Relaxed structures: PdSe2O5

Shear strain was applied to PdSe2O5 between [001] and [010]. The strain is the decrease of the right angle between them, in hundredths of a radian. Only the atoms relaxed in the strained cells.

PdSe2O5 (C2/c), relaxed in rev-vdW-DF2 (VASP):
{"group": "C2/c", "cell": {"a": 12.121, "b": 5.657, "c": 7.085, "beta": 107.62}, "sites": [["O", "4e", 0, 0.4484, 0.25], ["O", "8f", 0.1307, 0.23, 0.0113], ["O", "8f", 0.1315, 0.2283, 0.6235], ["Pd", "4a", 0, 0, 0], ["Se", "8f", 0.1423, 0.4117, 0.8212]]}

PdSe2O5 (C2/c), +2.25% shear strain between [001] and [010], relaxed in rev-vdW-DF2 (VASP):
{"group": "P-1", "cell": {"a": 5.657, "b": 6.67, "c": 7.086, "alpha": 105.39, "beta": 91.29, "gamma": 114.7}, "sites": [["O", "2i", 0.0937, 0.7364, 0.3725], ["O", "2i", 0.1016, 0.7389, 0.9851], ["O", "2i", 0.3584, 0.2618, 0.5076], ["O", "2i", 0.362, 0.2626, 0.1197], ["O", "2i", 0.4485, 0, 0.7459], ["Pd", "1a", 0, 0, 0], ["Pd", "1b", 0, 0, 0.5], ["Se", "2i", 0.2692, 0.7155, 0.1797], ["Se", "2i", 0.446, 0.7153, 0.6779]]}

PdSe2O5 (C2/c), +4.5% shear strain between [001] and [010], relaxed in rev-vdW-DF2 (VASP):
{"group": "P-1", "cell": {"a": 5.658, "b": 6.653, "c": 7.087, "alpha": 104.87, "beta": 92.58, "gamma": 114.38}, "sites": [["O", "2i", 0.0904, 0.7359, 0.3686], ["O", "2i", 0.1036, 0.7391, 0.9819], ["O", "2i", 0.3558, 0.2621, 0.5038], ["O", "2i", 0.3638, 0.2621, 0.1159], ["O", "2i", 0.4488, 0.9999, 0.7417], ["Pd", "1a", 0, 0, 0], ["Pd", "1b", 0, 0, 0.5], ["Se", "2i", 0.2687, 0.7155, 0.1808], ["Se", "2i", 0.4462, 0.7151, 0.6771]]}

PdSe2O5 (C2/c), +6.75% shear strain between [001] and [010], relaxed in rev-vdW-DF2 (VASP):
{"group": "P-1", "cell": {"a": 5.66, "b": 6.636, "c": 7.089, "alpha": 104.35, "beta": 93.87, "gamma": 114.07}, "sites": [["O", "2i", 0.0869, 0.7354, 0.3646], ["O", "2i", 0.1053, 0.7394, 0.9788], ["O", "2i", 0.3527, 0.2625, 0.4996], ["O", "2i", 0.3655, 0.2616, 0.112], ["O", "2i", 0.4494, 0.9999, 0.7375], ["Pd", "1a", 0, 0, 0], ["Pd", "1b", 0, 0, 0.5], ["Se", "2i", 0.268, 0.7156, 0.1819], ["Se", "2i", 0.4467, 0.715, 0.6764]]}
